Relaxed structures: NbC

The outermost plane of Nb on both faces of a (001) film of NbC was replaced by Ti, Mo or Hf. The film has 10 atoms in its cell. They relaxed, at the in-plane lattice that an earlier step gave it.

A (001) film of NbC, about 11 Å thick, with Mo for the outermost Nb, relaxed in PBE:
10
Lattice="3.1714 0 0 0 3.1714 0 0 0 22.0664" pbc="T T F"
C 0 0 6.509
Mo 1.586 1.586 6.754
Nb 0 0 8.795
C 1.586 1.586 8.798
C 0 0 11.033
Nb 1.586 1.586 11.033
Nb 0 0 13.271
C 1.586 1.586 13.268
Mo 1.586 1.586 15.312
C 0 0 15.558
